Pd7In3 (C2/m)

The starting structure is a calculated one from the Alexandria database (agm002179605).

The geometry is from r2SCAN (our DFT code, 500 eV cutoff) under symmetry constraints. Single-point runs followed with the hybrid HSE06 (our DFT code). Values from PBEsol (our DFT code) and the machine-learned potential MACE-MPA-0 follow a separate relaxation.

Computing times, on virtual CPUs of a shared AMD EPYC server
Method | k-points | One run
r2SCAN (our DFT code) | 8×8×6 | 2.2 min on 1 CPU
r2SCAN (VASP) | 8×8×6 | not given
PBEsol (our DFT code) | 8×8×6 | 2.5 min on 1 CPU
MGGAC (VASP) | 8×8×6 | not given
r2SCAN+SOC (our DFT code) | 8×8×6 | 2.6 min on 4 CPUs
HSE06 (our DFT code) | 8×8×6 | 67 s on 12 CPUs
MACE-MPA-0 | n/a | under 1 s on 1 CPU
One run is the wall time to compute the 10-atom cell from scratch, at fixed geometry with those k-points, plus any analysis of its bands, orbitals and charges, which differs between methods.

HSE06 tends to make a metal's bands too wide and its moments too large, so a GGA is often nearer to measurement. The density of states is a broadened average over interpolated bands, and can be 20% or more from the value at the Fermi level itself.

data_Pd7In3
_symmetry_space_group_name_H-M 'C2/m'
_symmetry_Int_Tables_number 12
_cell_length_a 14.48
_cell_length_b 4.117
_cell_length_c 5.67
_cell_angle_alpha 90
_cell_angle_beta 105.52
_cell_angle_gamma 90
loop_
_atom_site_label
_atom_site_fract_x
_atom_site_fract_y
_atom_site_fract_z
Pd1 0 0 0
Pd2 0.2017 0 0.6218
Pd3 0.3933 0 0.1735
Pd4 0.5962 0 0.3212
In1 0 0 0.5
In2 0.1931 0 0.1314

Property | r2SCAN | HSE06 | PBEsol | MACE-MPA-0
Formation energy (eV/atom) | −0.544 | n/a | −0.507 | −0.492
Volume per atom (Å³) | 16.28 | n/a | 15.93 | 16.89
Bulk modulus (GPa) | n/a | n/a | 164 | 124
Density of states at E_F (states/eV per atom) | 0.28 | 0.22 | 0.29 | n/a
Shear modulus (GPa) | n/a | n/a | 55 | 43
Debye temperature from elasticity (K) | n/a | n/a | 292 | 261
Highest phonon at Γ (cm⁻¹) | n/a | n/a | 208 | 181

It has no band gap in r2SCAN. It has none in HSE06 either.

At 0 K, PBEsol finds no imaginary vibration at the zone centre.